Relaxed structures: Mn6PtNiN2

Biaxial strain was applied to Mn6PtNiN2 in the (001) plane. Positive strain is tensile. The atoms and the rest of the lattice relaxed, so that the only stress is the imposed one.

Mn6PtNiN2 (P4/mmm), -2.4% biaxial strain in the (001) plane, relaxed in LDA:
{"group": "P4/mmm", "cell": {"a": 3.576, "c": 7.407}, "sites": [["Mn", "1c", 0.5, 0.5, 0], ["Mn", "1d", 0.5, 0.5, 0.5], ["Mn", "4i", 0, 0.5, 0.2427], ["N", "2h", 0.5, 0.5, 0.2479], ["Ni", "1a", 0, 0, 0], ["Pt", "1b", 0, 0, 0.5]]}

Mn6PtNiN2 (P4/mmm), -1.2% biaxial strain in the (001) plane, relaxed in LDA:
{"group": "P4/mmm", "cell": {"a": 3.619, "c": 7.359}, "sites": [["Mn", "1c", 0.5, 0.5, 0], ["Mn", "1d", 0.5, 0.5, 0.5], ["Mn", "4i", 0, 0.5, 0.243], ["N", "2h", 0.5, 0.5, 0.2479], ["Ni", "1a", 0, 0, 0], ["Pt", "1b", 0, 0, 0.5]]}

Mn6PtNiN2 (P4/mmm), +1.2% biaxial strain in the (001) plane, relaxed in LDA:
{"group": "P4/mmm", "cell": {"a": 3.707, "c": 7.275}, "sites": [["Mn", "1c", 0.5, 0.5, 0], ["Mn", "1d", 0.5, 0.5, 0.5], ["Mn", "4i", 0, 0.5, 0.2435], ["N", "2h", 0.5, 0.5, 0.2481], ["Ni", "1a", 0, 0, 0], ["Pt", "1b", 0, 0, 0.5]]}

Mn6PtNiN2 (P4/mmm), +2.4% biaxial strain in the (001) plane, relaxed in LDA:
{"group": "P4/mmm", "cell": {"a": 3.751, "c": 7.237}, "sites": [["Mn", "1c", 0.5, 0.5, 0], ["Mn", "1d", 0.5, 0.5, 0.5], ["Mn", "4i", 0, 0.5, 0.2436], ["N", "2h", 0.5, 0.5, 0.2482], ["Ni", "1a", 0, 0, 0], ["Pt", "1b", 0, 0, 0.5]]}

Mn6PtNiN2 (P4/mmm), +2.4% biaxial strain in the (001) plane, other dimensions held, relaxed in LDA:
{"group": "P4/mmm", "cell": {"a": 3.751, "c": 7.316}, "sites": [["Mn", "1c", 0.5, 0.5, 0], ["Mn", "1d", 0.5, 0.5, 0.5], ["Mn", "4i", 0, 0.5, 0.244], ["N", "2h", 0.5, 0.5, 0.248], ["Ni", "1a", 0, 0, 0], ["Pt", "1b", 0, 0, 0.5]]}
